Relaxed structures: GeTe

In GeTe, one Te atom in 16 was replaced by As, Br or Sb. All runs used one cell of 32 atoms, in which the atoms and the lattice relaxed.

As substituting for Te in GeTe (R3m), 1 in 16, relaxed in r2SCAN:
{"group": "R3m", "cell": {"a": 16.525, "c": 11.194}, "sites": [["As", "3a", 0, 0, 0.5261], ["Ge", "3a", 0, 0, 0.9922], ["Ge", "9b", 0.0754, 0.1507, 0.6493], ["Ge", "9b", 0.164, 0.082, 0.3299], ["Ge", "9b", 0.1671, 0.3343, 0.3245], ["Ge", "18c", 0.0826, 0.4154, 0.6601], ["Te", "9b", 0.0834, 0.1668, 0.1958], ["Te", "9b", 0.1671, 0.0835, 0.8624], ["Te", "9b", 0.1674, 0.3348, 0.8663], ["Te", "18c", 0.0001, 0.2481, 0.5287]]}

As substituting for Te in GeTe (R3m), 1 in 16, relaxed in PBEsol:
{"group": "R3m", "cell": {"a": 16.463, "c": 10.505}, "sites": [["As", "3a", 0, 0, 0.5181], ["Ge", "3a", 0, 0, 0.9995], ["Ge", "9b", 0.0754, 0.1507, 0.6543], ["Ge", "9b", 0.164, 0.082, 0.3369], ["Ge", "9b", 0.1669, 0.3339, 0.3326], ["Ge", "18c", 0.0008, 0.2508, 0.0001], ["Te", "9b", 0.0834, 0.1668, 0.189], ["Te", "9b", 0.167, 0.0835, 0.856], ["Te", "9b", 0.1674, 0.3349, 0.8578], ["Te", "18c", 0.0004, 0.2489, 0.523]]}

As substituting for Te in GeTe (R3m), 1 in 16, relaxed in r2SCAN+rVV10:
{"group": "R3m", "cell": {"a": 16.469, "c": 10.914}, "sites": [["As", "3a", 0, 0, 0.524], ["Ge", "3a", 0, 0, 0.9948], ["Ge", "9b", 0.0754, 0.1508, 0.6513], ["Ge", "9b", 0.164, 0.082, 0.3318], ["Ge", "9b", 0.167, 0.3341, 0.3272], ["Ge", "18c", 0.0825, 0.4157, 0.6622], ["Te", "9b", 0.0834, 0.1668, 0.1933], ["Te", "9b", 0.1671, 0.0835, 0.8604], ["Te", "9b", 0.1674, 0.3349, 0.8634], ["Te", "18c", 0.0001, 0.2483, 0.5269]]}

Sb substituting for Te in GeTe (R3m), 1 in 16, relaxed in r2SCAN (doubtful):
{"group": "R3m", "cell": {"a": 16.596, "c": 11.197}, "sites": [["Ge", "3a", 0, 0, 0.9907], ["Ge", "9b", 0.0806, 0.1612, 0.6529], ["Ge", "9b", 0.1635, 0.0818, 0.3297], ["Ge", "9b", 0.1669, 0.3339, 0.3254], ["Ge", "18c", 0.0003, 0.25, 0.9925], ["Sb", "3a", 0, 0, 0.5198], ["Te", "9b", 0.0833, 0.1665, 0.1971], ["Te", "9b", 0.1665, 0.0832, 0.8618], ["Te", "9b", 0.1669, 0.3338, 0.8649], ["Te", "18c", 0.0002, 0.2501, 0.5293]]}

Sb substituting for Te in GeTe (R3m), 1 in 16, relaxed in r2SCAN+rVV10:
{"group": "R3m", "cell": {"a": 16.536, "c": 10.937}, "sites": [["Ge", "3a", 0, 0, 0.9933], ["Ge", "9b", 0.0807, 0.1613, 0.6555], ["Ge", "9b", 0.1638, 0.0819, 0.3311], ["Ge", "9b", 0.1669, 0.3338, 0.3276], ["Ge", "18c", 0.0004, 0.2501, 0.9945], ["Sb", "3a", 0, 0, 0.5191], ["Te", "9b", 0.0833, 0.1667, 0.1945], ["Te", "9b", 0.1664, 0.0832, 0.86], ["Te", "9b", 0.1669, 0.3338, 0.8621], ["Te", "18c", 0.0002, 0.2501, 0.5274]]}
